ZrTi2V6 (C2/m)

This crystal was built from ZrTi2Nb6 (C2/m) by replacing Nb by V.

Method
We optimised the atoms and lattice with plane-wave PBEsol in our DFT code, keeping the symmetry. For comparison we relaxed it with the machine-learned potential PET-OMat-S and SOGGA11 (VASP).

Computing times, on virtual CPUs of a shared AMD EPYC server
Method | k-points | One run
PBEsol (our DFT code) | 8×8×5 | 77 s on 1 CPU
SOGGA11 (VASP) | 8×8×5 | not given
PET-OMat-S | n/a | under 1 s on 1 CPU
One run is the wall time to compute the 9-atom cell from scratch, at fixed geometry with those k-points, plus any analysis of its bands, orbitals and charges, which differs between methods.

SOGGA11 is a GGA of the Minnesota family, which keeps the gradient expansion to second order and was otherwise fitted to molecules. The density of states is a broadened average over interpolated bands, and can be 20% or more from the value at the Fermi level itself.

Structure
{"space_group": "C2/m (No. 12)", "abc_angstrom": [9.342, 4.359, 6.711], "angles": [90, 105.33, 90], "sites": [["Ti", "4i", 0.1249, 0, 0.6577], ["Zr", "2a", 0, 0, 0], ["V", "4i", 0.2331, 0, 0.342], ["V", "4i", 0.325, 0, 0.0148], ["V", "4i", 0.56, 0, 0.3449]]}

Properties
Property | PBEsol | PET-OMat-S | SOGGA11
Formation energy (eV/atom) | 0.114 | 0.107 | 0.103
Volume per atom (Å³) | 14.64 | 15.32 | 16.02
Bulk modulus (GPa) | 146 | 124 | n/a
Density of states at E_F (states/eV per atom) | 1.58 | n/a | 1.88
Shear modulus (GPa) | 29 | 23 | n/a
Debye temperature from elasticity (K) | 298 | 269 | n/a
Highest phonon at Γ (cm⁻¹) | 249 | 231 | n/a

It has no band gap in PBEsol, and the states at the Fermi level are mainly V d. r2SCAN in our DFT code has no result, as it relaxes the crystal to another structure. The hybrid HSE06 in our DFT code has no result, as it relaxes the crystal to another structure.

Stability
At 0 K, PBEsol finds no imaginary vibration at the zone centre. In PBEsol it is unstable against its elements.